Relaxed structures: RuNiCuAl3

One point defect at a time was put into RuNiCuAl3: Cu vacancy; Ru vacancy; Ni-on-Ru antisite. The perfect cell has 36 atoms. Its lattice was held, and the atoms relaxed.

RuNiCuAl3 (P3m1), relaxed in r2SCAN (VASP):
{"group": "P3m1", "cell": {"a": 4.135, "c": 5.13}, "sites": [["Al", "1a", 0, 0, 0.0113], ["Al", "1b", "1/3", "2/3", 0.6616], ["Al", "1c", "2/3", "1/3", 0.328], ["Cu", "1a", 0, 0, 0.5151], ["Ni", "1b", "1/3", "2/3", 0.1528], ["Ru", "1c", "2/3", "1/3", 0.8313]]}

A neutral Cu vacancy in RuNiCuAl3 (P3m1), 36-atom cell, relaxed in r2SCAN (VASP):
{"group": "P31m", "cell": {"a": 7.162, "c": 10.26}, "sites": [["Al", "1a", 0, 0, 0.5119], ["Al", "1a", 0, 0, 0.9884], ["Al", "2b", "1/3", "2/3", 0.4905], ["Al", "2b", "1/3", "2/3", 0.9936], ["Al", "3c", 0, 0.3258, 0.8334], ["Al", "3c", 0, 0.3353, 0.3358], ["Al", "3c", 0, 0.6656, 0.1693], ["Al", "3c", 0, 0.6879, 0.6744], ["Cu", "1a", 0, 0, 0.2486], ["Cu", "2b", "1/3", "2/3", 0.2394], ["Cu", "2b", "1/3", "2/3", 0.7412], ["Ni", "3c", 0, 0.6624, 0.9227], ["Ni", "3c", 0, 0.6734, 0.4245], ["Ru", "3c", 0, 0.3309, 0.0831], ["Ru", "3c", 0, 0.3456, 0.5837]]}

A neutral Cu vacancy in RuNiCuAl3 (P3m1), 36-atom cell, relaxed in PBEsol (VASP):
{"group": "P31m", "cell": {"a": 7.157, "c": 10.256}, "sites": [["Al", "1a", 0, 0, 0.0115], ["Al", "1a", 0, 0, 0.4877], ["Al", "2b", "1/3", "2/3", 0.0074], ["Al", "2b", "1/3", "2/3", 0.5102], ["Al", "3c", 0, 0.3115, 0.325], ["Al", "3c", 0, 0.3336, 0.8303], ["Al", "3c", 0, 0.6648, 0.6642], ["Al", "3c", 0, 0.6741, 0.1666], ["Cu", "1a", 0, 0, 0.7518], ["Cu", "2b", "1/3", "2/3", 0.2604], ["Cu", "2b", "1/3", "2/3", 0.762], ["Ni", "3c", 0, 0.3264, 0.5744], ["Ni", "3c", 0, 0.3372, 0.0765], ["Ru", "3c", 0, 0.6539, 0.4163], ["Ru", "3c", 0, 0.6683, 0.9168]]}

A neutral Ru vacancy in RuNiCuAl3 (P3m1), 36-atom cell, relaxed in r2SCAN (VASP):
{"group": "P31m", "cell": {"a": 7.162, "c": 10.26}, "sites": [["Al", "1a", 0, 0, 0.3427], ["Al", "1a", 0, 0, 0.8332], ["Al", "2b", "1/3", "2/3", 0.3365], ["Al", "2b", "1/3", "2/3", 0.8355], ["Al", "3c", 0, 0.325, 0.6663], ["Al", "3c", 0, 0.3333, 0.1686], ["Al", "3c", 0, 0.6666, 0.9955], ["Al", "3c", 0, 0.6739, 0.4957], ["Cu", "3c", 0, 0.66, 0.7445], ["Cu", "3c", 0, 0.6683, 0.2451], ["Ni", "3c", 0, 0.3326, 0.9193], ["Ni", "3c", 0, 0.3378, 0.4233], ["Ru", "1a", 0, 0, 0.084], ["Ru", "2b", "1/3", "2/3", 0.0837], ["Ru", "2b", "1/3", "2/3", 0.5845]]}

A neutral Ru vacancy in RuNiCuAl3 (P3m1), 36-atom cell, relaxed in PBEsol (VASP):
{"group": "P31m", "cell": {"a": 7.157, "c": 10.256}, "sites": [["Al", "1a", 0, 0, 0.167], ["Al", "1a", 0, 0, 0.657], ["Al", "2b", "1/3", "2/3", 0.1643], ["Al", "2b", "1/3", "2/3", 0.6634], ["Al", "3c", 0, 0.3257, 0.5044], ["Al", "3c", 0, "1/3", 0.0048], ["Al", "3c", 0, 0.6667, 0.8311], ["Al", "3c", 0, 0.6765, 0.3336], ["Cu", "3c", 0, 0.3319, 0.7559], ["Cu", "3c", 0, 0.3416, 0.2563], ["Ni", "3c", 0, 0.6614, 0.5762], ["Ni", "3c", 0, 0.6674, 0.08], ["Ru", "1a", 0, 0, 0.9158], ["Ru", "2b", "1/3", "2/3", 0.4152], ["Ru", "2b", "1/3", "2/3", 0.9161]]}

A neutral Ni-on-Ru antisite in RuNiCuAl3 (P3m1), 36-atom cell, relaxed in r2SCAN (VASP):
{"group": "P31m", "cell": {"a": 7.162, "c": 10.26}, "sites": [["Al", "1a", 0, 0, 0.3382], ["Al", "1a", 0, 0, 0.8324], ["Al", "2b", "1/3", "2/3", 0.3369], ["Al", "2b", "1/3", "2/3", 0.8356], ["Al", "3c", 0, 0.3276, 0.668], ["Al", "3c", 0, 0.3333, 0.169], ["Al", "3c", 0, 0.6664, 0.9947], ["Al", "3c", 0, 0.6699, 0.496], ["Cu", "3c", 0, 0.6622, 0.7435], ["Cu", "3c", 0, 0.6678, 0.2436], ["Ni", "1a", 0, 0, 0.5798], ["Ni", "3c", 0, 0.3316, 0.9212], ["Ni", "3c", 0, 0.334, 0.4251], ["Ru", "1a", 0, 0, 0.0839], ["Ru", "2b", "1/3", "2/3", 0.0844], ["Ru", "2b", "1/3", "2/3", 0.5845]]}

A neutral Ni-on-Ru antisite in RuNiCuAl3 (P3m1), 36-atom cell, relaxed in PBEsol (VASP):
{"group": "P31m", "cell": {"a": 7.157, "c": 10.256}, "sites": [["Al", "1a", 0, 0, 0.1674], ["Al", "1a", 0, 0, 0.662], ["Al", "2b", "1/3", "2/3", 0.1642], ["Al", "2b", "1/3", "2/3", 0.663], ["Al", "3c", 0, 0.3304, 0.5045], ["Al", "3c", 0, 0.3336, 0.0056], ["Al", "3c", 0, 0.6667, 0.8307], ["Al", "3c", 0, 0.6724, 0.3317], ["Cu", "3c", 0, 0.3323, 0.7573], ["Cu", "3c", 0, 0.338, 0.2573], ["Ni", "1a", 0, 0, 0.42], ["Ni", "3c", 0, 0.666, 0.5742], ["Ni", "3c", 0, 0.6684, 0.0781], ["Ru", "1a", 0, 0, 0.916], ["Ru", "2b", "1/3", "2/3", 0.4152], ["Ru", "2b", "1/3", "2/3", 0.9154]]}
